Li3InMn2O6 (C2/m)

The starting structure is that of Na3Mn2SbO6 (C2/m), with Na replaced by Li, and Sb replaced by In.

Method
VASP relaxed the atoms and the lattice in PBE+U, with PBE PAW potentials (Li_sv, O, Mn_pv, In_d), a 520 eV cutoff, Gaussian smearing of 0.05 eV, U = 3.9 eV on Mn d and 5×5×5 k-points along the computed cell's own vectors. r2SCAN was run once at that geometry, with no U, from the same starting spins. The spins are collinear and spin–orbit coupling is left out, so no moment has an orbital part. An atom's moment is the part within a sphere round it, so the atoms' moments needn't add up to the cell's. In a test, such moments on V to Ni lay typically 0.2 to 0.4 μB from measured ordered moments. In a test, a search of spin orders like the one below ended with antiparallel spins for three in four known antiferromagnets, and with parallel ones for seven in eight ferromagnets.

Computing times, on virtual CPUs of a shared Intel Xeon server
Method | k-points | Work | Runs | Total CPU time
PBE+U (VASP) | 5×5×5 | 1 cell of 12 atoms, relaxed | 7 | 55 min
r2SCAN (VASP) | 5×5×5 | 1 cell of 12 atoms, fixed geometry | 1 | 9.4 min
A total includes any relaxation, mostly from another method's geometry, and further runs for band edges, spin states, other properties or references, whose cells and meshes can differ.

The PBE+U formation energy is against the pure elements, each relaxed by the same method but with no U on Mn. It includes the fitted corrections of Wang et al. (2021) that the Materials Project uses: −0.687 eV for each O and −1.668 eV for each Mn. In a test on known compounds, such values lay typically 0.05 eV per atom from measured enthalpies, and over 0.18 in one case of ten. It doesn't show whether the crystal is stable against other compounds.

Structure
The crystal is monoclinic (C2/m). Its 12-atom cell in fractional coordinates:
a, b, c = 5.26, 5.26, 5.397 Å; α, β, γ = 101.74°, 101.74°, 116.92°
Li 0.5 0.5 0.5
Li 0.8161 0.1839 0.5
Li 0.1839 0.8161 0.5
O 0.7163 0.7163 0.2218
O 0.2837 0.2837 0.7782
O 0.9476 0.5881 0.7618
O 0.5881 0.9476 0.7618
O 0.4119 0.0524 0.2382
O 0.0524 0.4119 0.2382
Mn 0.3343 0.6657 0
Mn 0.6657 0.3343 0
In 0 0 0

Spin moments in μB, in the same order of atoms:
PBE+U: 0.00 0.00 0.00 0.00 0.00 −0.06 0.06 −0.06 0.06 3.86 −3.86 0.00
r2SCAN: 0.00 0.00 0.00 0.00 0.00 −0.06 0.06 −0.06 0.06 3.72 −3.72 0.00

Results
Property | Method and value
Net spin moment of the 12-atom cell | PBE+U gives 0.00 μB, r2SCAN gives 0.00 μB
Formation energy | PBE+U gives −2.099 eV/atom
Volume | PBE+U gives 10.22 Å³ per atom

In PBE+U the state given has antiparallel spins that cancel, and a gap at the computed k-points. Its spins started with sizes of 5 μB on Mn. The crystal was first relaxed from a start with parallel spins, and two other patterns of signs were then tried at that geometry. The lower lay 14 meV per atom of Mn below the first state, so it was relaxed in its turn and is the one given. The first had parallel spins, with a net moment of 8.00 μB for this cell. An order that wasn't tried may lie lower. The relaxation kept the symmetry of the atoms and their starting spins. Any distortions of under 0.02 Å were then averaged out.